Relaxed structures: MgLa2Ni2

Biaxial strain was applied to MgLa2Ni2 in the (001) plane. Positive strain is tensile. Indices refer to the conventional cell of the ordered crystal (P4/mbm). The atoms and the rest of the lattice relaxed, so that the only stress is the imposed one.

MgLa2Ni2 (P4/mbm), -1% biaxial strain in the (001) plane, relaxed in PBEsol (VASP):
{"group": "P4/mbm", "cell": {"a": 7.415, "c": 3.906}, "sites": [["La", "4h", 0.1719, 0.6719, 0.5], ["Mg", "2a", 0, 0, 0], ["Ni", "4g", 0.122, 0.378, 0]]}

MgLa2Ni2 (P4/mbm), +1% biaxial strain in the (001) plane, relaxed in PBEsol (VASP):
{"group": "P4/mbm", "cell": {"a": 7.565, "c": 3.817}, "sites": [["La", "4h", 0.171, 0.671, 0.5], ["Mg", "2a", 0, 0, 0], ["Ni", "4g", 0.1215, 0.3785, 0]]}

MgLa2Ni2 (P4/mbm), +2% biaxial strain in the (001) plane, relaxed in PBEsol (VASP):
{"group": "P4/mbm", "cell": {"a": 7.64, "c": 3.773}, "sites": [["La", "4h", 0.1705, 0.6705, 0.5], ["Mg", "2a", 0, 0, 0], ["Ni", "4g", 0.1214, 0.3786, 0]]}

MgLa2Ni2 (P4/mbm), +2% biaxial strain in the (001) plane, other dimensions held, relaxed in PBEsol (VASP):
{"group": "P4/mbm", "cell": {"a": 7.64, "c": 3.862}, "sites": [["La", "4h", 0.171, 0.671, 0.5], ["Mg", "2a", 0, 0, 0], ["Ni", "4g", 0.1198, 0.3802, 0]]}
